Relaxed structures: Au4TiS4

In Au4TiS4, every Ti atom was replaced by Zr or Hf. Each began in the structure of Au4TiS4, and the atoms and the lattice relaxed within its symmetry.

Au4TiS4 (I-42m), unstable to distortion according to a learned potential, relaxed in PBE (VASP):
{"group": "I-42m", "cell": {"a": 5.91, "c": 11.462}, "sites": [["Au", "4c", 0, 0.5, 0], ["Au", "4e", 0, 0, 0.249], ["S", "8i", 0.2357, 0.2357, 0.8802], ["Ti", "2a", 0, 0, 0]]}

Au4ZrS4 (I-42m), held on the lattice of Au4TiS4, relaxed in PBE (VASP):
{"group": "I-42m", "cell": {"a": 5.91, "c": 11.463}, "sites": [["Au", "4c", 0, 0.5, 0], ["Au", "4e", 0, 0, 0.2553], ["S", "8i", 0.2437, 0.2437, 0.8752], ["Zr", "2a", 0, 0, 0]]}
